Relaxed structures: WVSe4

One point defect at a time was put into WVSe4: Se vacancy (next to 3 W); W vacancy; V-on-W antisite. The perfect cell has 24 atoms. Its lattice was held, and the atoms relaxed.

A neutral Se vacancy (next to 3 W) in WVSe4 (P-6m2), 24-atom cell, spin-polarized, relaxed in PBE+D3(BJ) (VASP):
{"group": "P3m1", "cell": {"a": 6.571, "c": 12.553}, "sites": [["Se", "1a", 0, 0, 0.1275], ["Se", "1a", 0, 0, 0.8729], ["Se", "1b", "1/3", "2/3", 0.6393], ["Se", "3d", 0.0007, 0.5003, 0.1273], ["Se", "3d", 0.3327, 0.1664, 0.3666], ["Se", "3d", 0.3398, 0.1699, 0.6315], ["Se", "3d", 0.5002, 0.0004, 0.873], ["V", "1b", "1/3", "2/3", 0.9995], ["V", "3d", 0.3332, 0.1666, 0.9999], ["W", "1a", 0, 0, 0.4997], ["W", "3d", 0.0161, 0.5081, 0.5001]]}

A neutral W vacancy in WVSe4 (P-6m2), 24-atom cell, spin-polarized, relaxed in PBE+D3(BJ) (VASP):
{"group": "P-6m2", "cell": {"a": 6.571, "c": 12.553}, "sites": [["Se", "2g", 0, 0, 0.1267], ["Se", "2h", "1/3", "2/3", 0.3684], ["Se", "6n", 0.0001, 0.5001, 0.1273], ["Se", "6n", 0.3291, 0.1645, 0.3677], ["V", "1c", "1/3", "2/3", 0], ["V", "3j", 0.3338, 0.1669, 0], ["W", "3k", 0.5035, 0.0071, 0.5]]}

A neutral V-on-W antisite in WVSe4 (P-6m2), 24-atom cell, spin-polarized, relaxed in PBE+D3(BJ) (VASP):
{"group": "P-6m2", "cell": {"a": 6.571, "c": 12.553}, "sites": [["Se", "2g", 0, 0, 0.3658], ["Se", "2i", "2/3", "1/3", 0.1271], ["Se", "6n", 0.1668, 0.3336, 0.1273], ["Se", "6n", 0.5031, 0.0062, 0.3686], ["V", "1a", 0, 0, 0], ["V", "1f", "2/3", "1/3", 0.5], ["V", "3j", 0, 0.5, 0], ["W", "3k", 0.1664, 0.3329, 0.5]]}
